Sn3GeSi (R3m)

The starting structure is that of Sn (Fd-3m), with 1/5 of the Sn replaced by Si and 1/5 of the Sn replaced by Ge in one ordered arrangement.

How was it computed?
Structure relaxed by PBE in the program VASP. Relaxed separately: the machine-learned potential PET-OMat-S.

Computing times, on virtual CPUs of a shared server
Method | k-points | One run
PBE (VASP) | 6×6×6 | 3.5 min on 4 CPUs
PET-OMat-S | n/a | under 1 s on 1 CPU
One run is the wall time to compute the 10-atom cell from scratch, at fixed geometry with those k-points, plus any analysis of its bands, orbitals and charges, which differs between methods.

Where are the atoms?
The crystal is trigonal (R3m). Its primitive cell in JSON:
{"lattice_angstrom": [[-2.2103, 3.8283, 0.0], [2.2103, 3.8283, 0.0], [0.0, -2.5522, -17.994]], "species": ["Si", "Si", "Ge", "Ge", "Sn", "Sn", "Sn", "Sn", "Sn", "Sn"], "fractional": [[0.1474, 0.1474, 0.4421], [0.7042, 0.7042, 0.1125], [0.8987, 0.8987, 0.696], [0.7492, 0.7492, 0.2475], [0.3028, 0.3028, 0.9083], [0.9483, 0.9483, 0.8449], [0.5493, 0.5493, 0.6479], [0.4958, 0.4958, 0.4874], [0.0986, 0.0986, 0.2957], [0.3559, 0.3559, 0.0677]]}

What does the calculation predict?
Property | PBE | PET-OMat-S
Formation energy (eV/atom) | 0.094 | 0.088
Volume per atom (Å³) | 30.45 | 30.47
Bulk modulus (GPa) | n/a | 44

It has no band gap in PBE. The tight-binding model GFN1-xTB disagrees on the bulk modulus, giving 64 GPa.

What is known of its stability?
At 0 K, PET-OMat-S finds no imaginary vibration in a supercell of 40 atoms. In PBE it is unstable against its elements.